Relaxed structures: MnS2

In MnS2, the spins of the Mn atoms were started parallel, alternating in sign from one plane of Mn to the next, or absent. The atoms, the lattice and the sizes of the moments relaxed in each state.

MnS2 (Pa-3), spins ferromagnetic, relaxed in PBEsol (Quantum ESPRESSO):
{"group": "Pa-3", "cell": {"a": 5.435}, "sites": [["Mn", "4a", 0, 0, 0], ["S", "8c", 0.1199, 0.6199, 0.8801]]}

MnS2 (Pa-3), spins ferromagnetic, relaxed in LDA (GPAW):
{"group": "Pa-3", "cell": {"a": 5.395}, "sites": [["Mn", "4a", 0, 0, 0], ["S", "8c", 0.121, 0.621, 0.879]]}

MnS2 (Pa-3), spins ferromagnetic, relaxed in r2SCAN (VASP):
{"group": "Pa-3", "cell": {"a": 5.522}, "sites": [["Mn", "4a", 0, 0, 0], ["S", "8c", 0.1155, 0.6155, 0.8845]]}

MnS2 (started in Pa-3), spins alternating (001) planes, relaxed in PBEsol (Quantum ESPRESSO):
{"group": "Pbca", "cell": {"a": 5.438, "b": 5.445, "c": 5.457}, "sites": [["Mn", "4a", 0, 0, 0], ["S", "8c", 0.1203, 0.6208, 0.1209]]}

MnS2 (started in Pa-3), spins alternating (001) planes, relaxed in LDA (SIESTA):
{"group": "Pbca", "cell": {"a": 5.408, "b": 5.414, "c": 5.426}, "sites": [["Mn", "4a", 0, 0, 0], ["S", "8c", 0.1222, 0.6226, 0.1229]]}

MnS2 (started in Pa-3), spins alternating (111) planes, relaxed in PBEsol (Quantum ESPRESSO):
{"group": "R-3", "cell": {"a": 7.683, "c": 9.469}, "sites": [["Mn", "3a", 0, 0, 0], ["Mn", "9e", 0, 0.5, 0], ["S", "6c", 0, 0, 0.3807], ["S", "18f", 0.007, 0.7537, 0.873]]}

MnS2 (started in Pa-3), spins alternating (111) planes, relaxed in LDA (SIESTA):
{"group": "R-3", "cell": {"a": 7.64, "c": 9.417}, "sites": [["Mn", "3a", 0, 0, 0], ["Mn", "9e", 0, 0.5, 0], ["S", "6c", 0, 0, 0.3789], ["S", "18f", 0.0043, 0.7524, 0.8736]]}

MnS2 (Pa-3), no spin, relaxed in PBEsol (Quantum ESPRESSO):
{"group": "Pa-3", "cell": {"a": 5.418}, "sites": [["Mn", "4a", 0, 0, 0], ["S", "8c", 0.1222, 0.6222, 0.8778]]}

MnS2 (Pa-3), no spin, relaxed in LDA (GPAW):
{"group": "Pa-3", "cell": {"a": 5.383}, "sites": [["Mn", "4a", 0, 0, 0], ["S", "8c", 0.1228, 0.6228, 0.8772]]}

MnS2 (Pa-3), no spin, relaxed in r2SCAN (VASP):
{"group": "Pa-3", "cell": {"a": 5.483}, "sites": [["Mn", "4a", 0, 0, 0], ["S", "8c", 0.1171, 0.6171, 0.8829]]}
